Relaxed structures: Sb2O3

The crystal structure of Sb2O3 was changed from Pccn to Cmcm, Pmmn or P21/c. The composition was held, and the atoms and the lattice relaxed within each structure's symmetry.

Sb2O3 (Pccn), relaxed in rev-vdW-DF2 (VASP):
{"group": "Pccn", "cell": {"a": 4.911, "b": 12.394, "c": 5.425}, "sites": [["O", "4c", 0.25, 0.25, 0.494], ["O", "8e", 0.1429, 0.0572, 0.1527], ["Sb", "8e", 0.0361, 0.1273, 0.8216]]}

Sb2O3 (Pccn), relaxed in optB88-vdW (SIESTA):
{"group": "Pccn", "cell": {"a": 4.904, "b": 12.504, "c": 5.452}, "sites": [["O", "4c", 0.25, 0.25, 0.0104], ["O", "8e", 0.1232, 0.0586, 0.1679], ["Sb", "8e", 0.0325, 0.1274, 0.8193]]}

Sb2O3 (Cmcm), unstable to distortion according to a learned potential, relaxed in rev-vdW-DF2 (VASP):
{"group": "Cmcm", "cell": {"a": 3.352, "b": 12.634, "c": 16.175}, "sites": [["O", "4a", 0, 0, 0], ["O", "4c", 0, 0.124, 0.75], ["O", "8f", 0, 0.1755, 0.1267], ["O", "8f", 0, 0.4959, 0.1402], ["Sb", "8f", 0, 0.1041, 0.6304], ["Sb", "8f", 0, 0.3717, 0.562]]}

Sb2O3 (Cmcm), unstable to distortion according to a learned potential, relaxed in optB88-vdW (SIESTA) (doubtful: it relaxed to a cell whose proportions differ from the given one's by over 8%):
{"group": "Cmcm", "cell": {"a": 3.436, "b": 11.874, "c": 17.33}, "sites": [["O", "4a", 0, 0, 0], ["O", "4c", 0, 0.1467, 0.75], ["O", "8f", 0, 0.204, 0.1126], ["O", "8f", 0, 0.4989, 0.6442], ["Sb", "8f", 0, 0.1142, 0.6376], ["Sb", "8f", 0, 0.3729, 0.5558]]}

Sb2O3 (Pmmn), relaxed in rev-vdW-DF2 (VASP):
{"group": "Pmmn", "origin": 2, "cell": {"a": 3.382, "b": 13.063, "c": 3.843}, "sites": [["O", "2a", 0.25, 0.25, 0.4215], ["O", "4e", 0.25, 0.5722, 0.6117], ["Sb", "4e", 0.25, 0.1143, 0.6713]]}

Sb2O3 (Pmmn), relaxed in optB88-vdW (SIESTA):
{"group": "Pmmn", "origin": 2, "cell": {"a": 3.434, "b": 13.298, "c": 3.666}, "sites": [["O", "2a", 0.25, 0.25, 0.366], ["O", "4e", 0.25, 0.5699, 0.6533], ["Sb", "4e", 0.25, 0.1161, 0.6592]]}

Sb2O3 (P21/c), relaxed in rev-vdW-DF2 (VASP):
{"group": "P2_1/c", "cell": {"a": 8.226, "b": 4.67, "c": 10.509, "beta": 120.97}, "sites": [["O", "4e", 0.0546, 0.0771, 0.2132], ["O", "4e", 0.3451, 0.6119, 0.3982], ["O", "4e", 0.3919, 0.6528, 0.6941], ["Sb", "4e", 0.1049, 0.6645, 0.1922], ["Sb", "4e", 0.406, 0.1971, 0.0931]]}

Sb2O3 (P21/c), relaxed in optB88-vdW (SIESTA) (doubtful: it relaxed to a cell whose proportions differ from the given one's by over 8%):
{"group": "P2_1/c", "cell": {"a": 8.512, "b": 4.427, "c": 10.921, "beta": 123.7}, "sites": [["O", "4e", 0.0593, 0.142, 0.2162], ["O", "4e", 0.3465, 0.6444, 0.4004], ["O", "4e", 0.3895, 0.6952, 0.6829], ["Sb", "4e", 0.0983, 0.6781, 0.1884], ["Sb", "4e", 0.403, 0.2012, 0.0904]]}
